K6Au2Se3S (R3)

K6Au2Se3S was built from K3AuSe2 (R-3c) by replacing 25% of the Se by S in an ordered pattern.

Method
r2SCAN: meta-GGA DFT, gave the structure
HSE06: hybrid DFT, at the r2SCAN geometry
PBEsol: plane-wave DFT, relaxed for itself
PET-OMAD-S: machine-learned potential, relaxed for itself

Computing times, on virtual CPUs of a shared AMD EPYC server
Method | k-points | One run
r2SCAN | 4×4×4 | 88 s on 1 CPU
PBEsol | 4×4×4 | 45 s on 1 CPU
r2SCAN+D3(BJ)-ATM | 4×4×4 | 48 s on 1 CPU
HSE06 | 2×2×2 | 47 s on 1 CPU
DSH | 2×2×2 | 85 s on 1 CPU
PET-OMAD-S | n/a | under 1 s on 1 CPU
One run is the wall time to compute the 12-atom cell from scratch, at fixed geometry with those k-points, plus any analysis of its bands, orbitals and charges, which differs between methods. One run of DSH leaves out the run for its permittivity.

The formation energy's elemental references include the S8 molecule.

Structure
The crystal is trigonal, R3 (No. 146, hexagonal axes), with a = 8.847 Å, c = 18.082 Å. Its sites are K 9b (0.0022, 0.2859, 0.2471), 9b (0.3709, 0.3269, 0.0841); S 3a (0, 0, 0.1322); Se 3a (0, 0, 0.8690), 3a (0, 0, 0.3661), 3a (0, 0, 0.6348); Au 3a (0, 0, 0.0038), 3a (0, 0, 0.5005).

Properties
Property | r2SCAN | HSE06 | PBEsol | PET-OMAD-S
Band gap (eV) | 2.60 | 3.16 | 2.21 | n/a
Formation energy (eV/atom) | −1.133 | n/a | −0.944 | −0.942
Volume per atom (Å³) | 34.04 | n/a | 33.27 | 33.23
Mean static permittivity | 6.4 | n/a | 7.0 | n/a
Bulk modulus (GPa) | n/a | n/a | 19 | 19
Harmonic-mean electron mass (m_e) | 0.438 | n/a | 0.417 | n/a
Long-wavelength refractive index | 1.87 | n/a | 1.95 | n/a
Shear modulus (GPa) | n/a | n/a | 8 | 7
Debye temperature from elasticity (K) | n/a | n/a | 155 | 145

In r2SCAN the gap is indirect. The hybrid DSH in a DFT program disagrees on the band gap, giving 4.34 eV.

Stability
At 0 K, r2SCAN finds no imaginary vibration at the zone centre.